Relaxed structures: Pb3SnTe4

In Pb3SnTe4, every Te atom was replaced by S or Se. Each began in the structure of Pb3SnTe4, and the atoms and the lattice relaxed within its symmetry.

Pb3SnTe4 (Cmmm), relaxed in PBE (VASP):
{"group": "Cmmm", "cell": {"a": 9.239, "b": 13.061, "c": 4.616}, "sites": [["Pb", "2d", 0, 0, 0.5], ["Pb", "4e", 0.25, 0.25, 0], ["Sn", "2c", 0, 0.5, 0.5], ["Te", "4g", 0.2447, 0.5, 0], ["Te", "4j", 0, 0.2527, 0.5]]}

Pb3SnTe4 (Cmmm), relaxed in LDA (CP2K):
{"group": "Cmmm", "cell": {"a": 8.956, "b": 12.66, "c": 4.473}, "sites": [["Pb", "2d", 0, 0, 0.5], ["Pb", "4e", 0.25, 0.25, 0], ["Sn", "2c", 0, 0.5, 0.5], ["Te", "4g", 0.246, 0.5, 0], ["Te", "4j", 0, 0.252, 0.5]]}

Pb3SnS4 (Cmmm), relaxed in PBEsol (our DFT code):
{"group": "Cmmm", "cell": {"a": 8.295, "b": 11.721, "c": 4.144}, "sites": [["Pb", "2d", 0, 0, 0.5], ["Pb", "4e", 0.25, 0.25, 0], ["S", "4g", 0.2441, 0.5, 0], ["S", "4j", 0, 0.2531, 0.5], ["Sn", "2c", 0, 0.5, 0.5]]}

Pb3SnS4 (Cmmm), relaxed in LDA (CP2K):
{"group": "Cmmm", "cell": {"a": 8.172, "b": 11.551, "c": 4.084}, "sites": [["Pb", "2d", 0, 0, 0.5], ["Pb", "4e", 0.25, 0.25, 0], ["S", "4g", 0.2452, 0.5, 0], ["S", "4j", 0, 0.2525, 0.5], ["Sn", "2c", 0, 0.5, 0.5]]}
